YCo2NiGa4 (R-3m)

The starting structure is a calculated one from the Alexandria database (agm004792461).

Method
We optimised the atoms and lattice with plane-wave r2SCAN in our DFT code, keeping the symmetry. For comparison we relaxed it with the hybrid HSE06 (our DFT code), PBEsol (our DFT code) and the machine-learned potential MACE-MPA-0.

Computing times, on virtual CPUs of a shared AMD EPYC server
Method | k-points | One run
r2SCAN (our DFT code) | 10×10×10 | 89 s on 1 CPU
r2SCAN (VASP) | 10×10×10 | not given
PBEsol (our DFT code) | 10×10×10 | 60 s on 1 CPU
OFR2 (VASP) | 10×10×10 | not given
r2SCAN+rVV10 (our DFT code) | 10×10×10 | 52 s on 1 CPU
HSE06 (our DFT code) | 8×8×8 | 46 s on 8 CPUs
HISS (our DFT code) | 8×8×8 | 48 s on 8 CPUs
MACE-MPA-0 | n/a | under 1 s on 1 CPU
One run is the wall time to compute the 8-atom cell from scratch, at fixed geometry with those k-points, plus any analysis of its bands, orbitals and charges, which differs between methods.

The properties listed below are for a state with no moment on Co or Ni. HSE06 tends to make a metal's bands too wide and its moments too large, so a GGA is often nearer to measurement. The density of states is a broadened average over interpolated bands, and can be 20% or more from the value at the Fermi level itself. The k-mesh alone can make changes of about 3% in the density of states, so its trend here is hardly resolved.

Structure
The crystal is trigonal (R-3m). Its primitive cell in extended XYZ format, in Å:
8
Lattice="0 -3.4794 -2.0088 0 3.4794 -2.0088 8.5007 1.1598 2.0088" pbc="T T T"
Co 5.83 0 0
Co 2.671 1.16 -2.009
Ni 4.25 2.32 0
Ga 3.34 0 0
Ga 5.161 1.16 -2.009
Ga 1.813 -1.16 -2.009
Ga 6.688 2.32 0
Y 0 0 0

Stability
At 0 K, PBEsol finds no imaginary vibration at the zone centre.

Properties
Property | r2SCAN | HSE06 | PBEsol | MACE-MPA-0
Formation energy (eV/atom) | −0.362 | −0.275 | −0.441 | −0.410
Volume per atom (Å³) | 14.85 | 14.86 | 14.61 | 15.23
Bulk modulus (GPa) | n/a | n/a | 124 | 104
Density of states at E_F (states/eV per atom) | 0.52 | 0.37 | 0.57 | n/a
Shear modulus (GPa) | n/a | n/a | 54 | 53
Debye temperature from elasticity (K) | n/a | n/a | 361 | 358
Highest phonon at Γ (cm⁻¹) | n/a | n/a | 253 | 221

It has no band gap in r2SCAN. It has none in HSE06 or HISS either.